Magnetic moments of Mn7CuPt2O12 (C2)

The starting structure is that of Ca7CuPt2O12 (C2), with Ca replaced by Mn.

VASP relaxed the atoms and the lattice in PBE+U, with PBE PAW potentials (O, Mn_pv, Cu, Pt), a 520 eV cutoff, Gaussian smearing of 0.05 eV, U = 3.9 eV on Mn d and 4×4×4 k-points along the computed cell's own vectors. r2SCAN was run once at that geometry, with no U, from the same starting spins. The spins are collinear and spin–orbit coupling is left out, so no moment has an orbital part. An atom's moment is the part within a sphere round it, so the atoms' moments needn't add up to the cell's. In a test, such moments on V to Ni lay typically 0.2 to 0.4 μB from measured ordered moments. In a test, a search of spin orders like the one below ended with antiparallel spins for three in four known antiferromagnets, and with parallel ones for seven in eight ferromagnets.

Computing times, on virtual CPUs of a shared server
Method | k-points | Work | Runs | Total CPU time
PBE+U (VASP) | 4×4×4 | 1 cell of 22 atoms, relaxed | 10 | 6.4 h
r2SCAN (VASP) | 4×4×4 | 1 cell of 22 atoms, fixed geometry | 1 | 66 min
A total includes any relaxation, mostly from another method's geometry, and further runs for band edges, spin states, other properties or references, whose cells and meshes can differ.

The atoms moved far, or the cell changed much in shape, as it relaxed. So its bonds may not be those of the starting structure. In a metal, r2SCAN tends to overstate moments. The PBE+U formation energy is against the pure elements, each relaxed by the same method but with no U on Mn. It includes the fitted corrections of Wang et al. (2021) that the Materials Project uses: −0.687 eV for each O and −1.668 eV for each Mn. In a test on known compounds, such values lay typically 0.05 eV per atom from measured enthalpies, and over 0.18 in one case of ten. It doesn't show whether the crystal is stable against other compounds.

Net spin moment of the 22-atom cell: PBE+U gives 6.00 μB, r2SCAN gives 6.00 μB
Formation energy: PBE+U gives −1.555 eV/atom
Volume: PBE+U gives 12.65 Å³ per atom

In PBE+U the state given has antiparallel spins that don't cancel, and no gap or one of under 0.1 eV. Its spins started with sizes of 5 μB on Mn. The crystal was first relaxed from a start with parallel spins, and two other patterns of signs were then tried at that geometry. The lower lay 24 meV per atom of Mn below the first state, so it was relaxed in its turn and is the one given. The first had parallel spins, with a net moment of 34.00 μB for this cell. An order that wasn't tried may lie lower. The relaxation kept the symmetry of the atoms and their starting spins. Any distortions of under 0.02 Å were then averaged out.

The crystal is monoclinic, C2 (No. 5), with a = 10.419 Å, b = 9.053 Å, c = 5.939 Å, β = 96.7°. These and the sites are of the conventional cell, and the computed one has 22 atoms.

Element | Site | Position | Spin moment in PBE+U (μB) | Spin moment in r2SCAN (μB)
O | 4c | 0.1670, 0.2696, 0.4373 | 0.05 | 0.04
O | 4c | 0.1304, 0.5910, 0.3233 | 0.08 | 0.08
O | 4c | 0.3489, 0.2512, 0.0890 | 0.05 | 0.06
O | 4c | 0.3661, 0.9235, 0.1264 | 0.01 | 0.00
O | 4c | 0.1262, 0.0788, 0.7978 | −0.01 | −0.04
O | 4c | 0.1297, 0.9315, 0.2952 | 0.02 | 0.03
Mn | 2a | 0, 0.9652, 0 | 4.57 | 4.45
Mn | 4c | 0.2895, 0.0880, 0.3251 | 4.58 | 4.48
Mn | 4c | 0.2315, 0.4146, 0.2074 | −4.34 | −4.13
Mn | 2b | 0, 0.0200, 1/2 | −4.52 | −4.37
Mn | 2a | 0, 0.5816, 0 | 4.60 | 4.49
Cu | 2b | 0, 0.3110, 1/2 | 0.11 | 0.03
Pt | 4c | 0.2485, 0.7569, 0.2343 | 0.04 | 0.04